Relaxed structures: SeO2

Biaxial strain was applied to SeO2 in the (001) plane. Positive strain is tensile. The atoms and the rest of the lattice relaxed, so that the only stress is the imposed one.

SeO2 (Pmc21), relaxed in optB88-vdW (VASP):
{"group": "Pmc2_1", "cell": {"a": 5.169, "b": 4.556, "c": 7.307}, "sites": [["O", "2a", 0, 0.271, 0.6995], ["O", "2b", 0.5, 0.3886, 0.4158], ["O", "4c", 0.2515, 0.1475, 0.038], ["Se", "2a", 0, 0.1275, 0.4903], ["Se", "2b", 0.5, 0.2563, 0.8689]]}

SeO2 (Pmc21), relaxed in HSE06+D3(BJ) (our DFT code):
{"group": "Pmc2_1", "cell": {"a": 5.039, "b": 4.463, "c": 7.505}, "sites": [["O", "2a", 0, 0.2511, 0.6995], ["O", "2b", 0.5, 0.3873, 0.412], ["O", "4c", 0.2506, 0.1569, 0.0329], ["Se", "2a", 0, 0.1188, 0.4985], ["Se", "2b", 0.5, 0.2564, 0.8745]]}

SeO2 (Pmc21), -1.6% biaxial strain in the (001) plane, relaxed in r2SCAN+D3(BJ) (our DFT code):
{"group": "Pmc2_1", "cell": {"a": 5.008, "b": 4.428, "c": 7.544}, "sites": [["O", "2a", 0, 0.2584, 0.701], ["O", "2b", 0.5, 0.3829, 0.4102], ["O", "4c", 0.2502, 0.1574, 0.0339], ["Se", "2a", 0, 0.1273, 0.4991], ["Se", "2b", 0.5, 0.2557, 0.8723]]}

SeO2 (Pmc21), -1.6% biaxial strain in the (001) plane, relaxed in rVV10 (our DFT code):
{"group": "Pmc2_1", "cell": {"a": 5.118, "b": 4.485, "c": 7.596}, "sites": [["O", "2a", 0, 0.2584, 0.7036], ["O", "2b", 0.5, 0.3765, 0.4076], ["O", "4c", 0.2509, 0.1604, 0.0357], ["Se", "2a", 0, 0.127, 0.4985], ["Se", "2b", 0.5, 0.2595, 0.8694]]}

SeO2 (Pmc21), -1.6% biaxial strain in the (001) plane, relaxed in optB88-vdW (VASP):
{"group": "Pmc2_1", "cell": {"a": 5.086, "b": 4.482, "c": 7.458}, "sites": [["O", "2a", 0, 0.264, 0.7029], ["O", "2b", 0.5, 0.3784, 0.4109], ["O", "4c", 0.251, 0.1564, 0.0366], ["Se", "2a", 0, 0.1287, 0.4951], ["Se", "2b", 0.5, 0.2589, 0.8683]]}

SeO2 (Pmc21), -1.6% biaxial strain in the (001) plane, relaxed in HSE06+D3(BJ) (our DFT code):
{"group": "Pmc2_1", "cell": {"a": 4.958, "b": 4.39, "c": 7.616}, "sites": [["O", "2a", 0, 0.2472, 0.7024], ["O", "2b", 0.5, 0.3779, 0.4081], ["O", "4c", 0.2502, 0.1637, 0.0321], ["Se", "2a", 0, 0.1212, 0.5021], ["Se", "2b", 0.5, 0.2587, 0.8735]]}

SeO2 (Pmc21), -0.8% biaxial strain in the (001) plane, relaxed in r2SCAN+D3(BJ) (our DFT code):
{"group": "Pmc2_1", "cell": {"a": 5.048, "b": 4.464, "c": 7.482}, "sites": [["O", "2a", 0, 0.2606, 0.6995], ["O", "2b", 0.5, 0.3873, 0.4122], ["O", "4c", 0.2504, 0.1541, 0.0344], ["Se", "2a", 0, 0.1259, 0.4971], ["Se", "2b", 0.5, 0.2549, 0.8727]]}

SeO2 (Pmc21), -0.8% biaxial strain in the (001) plane, relaxed in rVV10 (our DFT code):
{"group": "Pmc2_1", "cell": {"a": 5.16, "b": 4.521, "c": 7.51}, "sites": [["O", "2a", 0, 0.263, 0.7018], ["O", "2b", 0.5, 0.3819, 0.4103], ["O", "4c", 0.2511, 0.1553, 0.0365], ["Se", "2a", 0, 0.1269, 0.4958], ["Se", "2b", 0.5, 0.2579, 0.8696]]}

SeO2 (Pmc21), -0.8% biaxial strain in the (001) plane, relaxed in optB88-vdW (VASP):
{"group": "Pmc2_1", "cell": {"a": 5.127, "b": 4.519, "c": 7.383}, "sites": [["O", "2a", 0, 0.2675, 0.7012], ["O", "2b", 0.5, 0.3835, 0.4134], ["O", "4c", 0.2512, 0.1519, 0.0373], ["Se", "2a", 0, 0.1281, 0.4927], ["Se", "2b", 0.5, 0.2576, 0.8686]]}

SeO2 (Pmc21), -0.8% biaxial strain in the (001) plane, relaxed in HSE06+D3(BJ) (our DFT code):
{"group": "Pmc2_1", "cell": {"a": 4.998, "b": 4.426, "c": 7.561}, "sites": [["O", "2a", 0, 0.249, 0.701], ["O", "2b", 0.5, 0.3824, 0.41], ["O", "4c", 0.2504, 0.1605, 0.0325], ["Se", "2a", 0, 0.1199, 0.5003], ["Se", "2b", 0.5, 0.2577, 0.874]]}

SeO2 (Pmc21), +0.8% biaxial strain in the (001) plane, relaxed in r2SCAN+D3(BJ) (our DFT code):
{"group": "Pmc2_1", "cell": {"a": 5.13, "b": 4.536, "c": 7.366}, "sites": [["O", "2a", 0, 0.2641, 0.6965], ["O", "2b", 0.5, 0.3963, 0.4163], ["O", "4c", 0.2508, 0.1478, 0.0354], ["Se", "2a", 0, 0.123, 0.4934], ["Se", "2b", 0.5, 0.253, 0.8736]]}

SeO2 (Pmc21), +0.8% biaxial strain in the (001) plane, relaxed in rVV10 (our DFT code):
{"group": "Pmc2_1", "cell": {"a": 5.243, "b": 4.594, "c": 7.342}, "sites": [["O", "2a", 0, 0.2715, 0.6982], ["O", "2b", 0.5, 0.3926, 0.4157], ["O", "4c", 0.2517, 0.1453, 0.0379], ["Se", "2a", 0, 0.1267, 0.4907], ["Se", "2b", 0.5, 0.2548, 0.87]]}

SeO2 (Pmc21), +0.8% biaxial strain in the (001) plane, relaxed in optB88-vdW (VASP):
{"group": "Pmc2_1", "cell": {"a": 5.21, "b": 4.591, "c": 7.238}, "sites": [["O", "2a", 0, 0.2741, 0.6978], ["O", "2b", 0.5, 0.3937, 0.4181], ["O", "4c", 0.2517, 0.1432, 0.0386], ["Se", "2a", 0, 0.1269, 0.4882], ["Se", "2b", 0.5, 0.2549, 0.8692]]}

SeO2 (Pmc21), +0.8% biaxial strain in the (001) plane, relaxed in HSE06+D3(BJ) (our DFT code):
{"group": "Pmc2_1", "cell": {"a": 5.079, "b": 4.497, "c": 7.458}, "sites": [["O", "2a", 0, 0.2521, 0.6983], ["O", "2b", 0.5, 0.3917, 0.4137], ["O", "4c", 0.2507, 0.1542, 0.0333], ["Se", "2a", 0, 0.1171, 0.4969], ["Se", "2b", 0.5, 0.2554, 0.875]]}

SeO2 (Pmc21), +1.6% biaxial strain in the (001) plane, relaxed in r2SCAN+D3(BJ) (our DFT code):
{"group": "Pmc2_1", "cell": {"a": 5.17, "b": 4.572, "c": 7.314}, "sites": [["O", "2a", 0, 0.2654, 0.6951], ["O", "2b", 0.5, 0.4008, 0.4182], ["O", "4c", 0.251, 0.1448, 0.0358], ["Se", "2a", 0, 0.1215, 0.4917], ["Se", "2b", 0.5, 0.2519, 0.8739]]}

SeO2 (Pmc21), +1.6% biaxial strain in the (001) plane, relaxed in rVV10 (our DFT code):
{"group": "Pmc2_1", "cell": {"a": 5.285, "b": 4.63, "c": 7.26}, "sites": [["O", "2a", 0, 0.2756, 0.6963], ["O", "2b", 0.5, 0.3982, 0.4186], ["O", "4c", 0.2519, 0.1402, 0.0386], ["Se", "2a", 0, 0.1268, 0.4882], ["Se", "2b", 0.5, 0.2531, 0.8702]]}

SeO2 (Pmc21), +1.6% biaxial strain in the (001) plane, relaxed in optB88-vdW (VASP):
{"group": "Pmc2_1", "cell": {"a": 5.251, "b": 4.628, "c": 7.172}, "sites": [["O", "2a", 0, 0.2768, 0.6961], ["O", "2b", 0.5, 0.3989, 0.4205], ["O", "4c", 0.252, 0.1389, 0.0391], ["Se", "2a", 0, 0.1263, 0.4861], ["Se", "2b", 0.5, 0.2535, 0.8694]]}

SeO2 (Pmc21), +1.6% biaxial strain in the (001) plane, relaxed in HSE06+D3(BJ) (our DFT code):
{"group": "Pmc2_1", "cell": {"a": 5.119, "b": 4.533, "c": 7.408}, "sites": [["O", "2a", 0, 0.2534, 0.6969], ["O", "2b", 0.5, 0.3963, 0.4156], ["O", "4c", 0.251, 0.1512, 0.0336], ["Se", "2a", 0, 0.1156, 0.4952], ["Se", "2b", 0.5, 0.2543, 0.8754]]}

SeO2 (Pmc21), +1.6% biaxial strain in the (001) plane, other dimensions held, relaxed in r2SCAN+D3(BJ) (our DFT code):
{"group": "Pmc2_1", "cell": {"a": 5.17, "b": 4.572, "c": 7.42}, "sites": [["O", "2a", 0, 0.2599, 0.6956], ["O", "2b", 0.5, 0.4004, 0.4165], ["O", "4c", 0.2509, 0.1472, 0.0348], ["Se", "2a", 0, 0.1203, 0.494], ["Se", "2b", 0.5, 0.2519, 0.8748]]}

SeO2 (Pmc21), +1.6% biaxial strain in the (001) plane, other dimensions held, relaxed in rVV10 (our DFT code):
{"group": "Pmc2_1", "cell": {"a": 5.285, "b": 4.63, "c": 7.421}, "sites": [["O", "2a", 0, 0.2656, 0.6974], ["O", "2b", 0.5, 0.3961, 0.4155], ["O", "4c", 0.2518, 0.1457, 0.037], ["Se", "2a", 0, 0.1233, 0.492], ["Se", "2b", 0.5, 0.2541, 0.8715]]}

SeO2 (Pmc21), +1.6% biaxial strain in the (001) plane, other dimensions held, relaxed in optB88-vdW (VASP):
{"group": "Pmc2_1", "cell": {"a": 5.251, "b": 4.628, "c": 7.309}, "sites": [["O", "2a", 0, 0.2689, 0.697], ["O", "2b", 0.5, 0.3974, 0.418], ["O", "4c", 0.2519, 0.1432, 0.0378], ["Se", "2a", 0, 0.1238, 0.4893], ["Se", "2b", 0.5, 0.2541, 0.8706]]}

SeO2 (Pmc21), +1.6% biaxial strain in the (001) plane, other dimensions held, relaxed in HSE06+D3(BJ) (our DFT code):
{"group": "Pmc2_1", "cell": {"a": 5.119, "b": 4.533, "c": 7.508}, "sites": [["O", "2a", 0, 0.2478, 0.6973], ["O", "2b", 0.5, 0.3955, 0.414], ["O", "4c", 0.2509, 0.1539, 0.0327], ["Se", "2a", 0, 0.1142, 0.4974], ["Se", "2b", 0.5, 0.2545, 0.8762]]}
